Relaxed structures: HgZnSeTe

The amount of Au in HgZnSeTe was varied, by putting it in place of one Hg atom in cells of 28 and 16 atoms. In each cell the atoms and the lattice relaxed.

Au substituting for Hg in HgZnSeTe (R3m), 14.3% Au, relaxed in LDA (VASP):
{"group": "R3", "cell": {"a": 11.117, "c": 21.244}, "sites": [["Au", "3a", 0, 0, 0.9437], ["Hg", "9b", 0.0573, 0.8144, 0.603], ["Hg", "9b", 0.1427, 0.4255, 0.9358], ["Se", "3a", 0, 0, 0.0599], ["Se", "9b", 0.0485, 0.8099, 0.7254], ["Se", "9b", 0.1429, 0.4281, 0.0586], ["Te", "3a", 0, 0, 0.5446], ["Te", "9b", 0.0512, 0.8088, 0.2121], ["Te", "9b", 0.1522, 0.4431, 0.5458], ["Zn", "3a", 0, 0, 0.4217], ["Zn", "9b", 0.0468, 0.8105, 0.0893], ["Zn", "9b", 0.1426, 0.4275, 0.4234]]}

Au substituting for Hg in HgZnSeTe (R3m), 25% Au, relaxed in LDA (VASP):
{"group": "R3m", "cell": {"a": 8.353, "c": 21.269}, "sites": [["Au", "3a", 0, 0, 0.9834], ["Hg", "9b", 0.1702, 0.3404, 0.3271], ["Se", "3a", 0, 0, 0.8672], ["Se", "9b", 0.0001, 0.5, 0.8712], ["Te", "3a", 0, 0, 0.3845], ["Te", "9b", 0.1764, 0.3528, 0.7157], ["Zn", "3a", 0, 0, 0.5069], ["Zn", "9b", 0.0004, 0.5002, 0.5053]]}
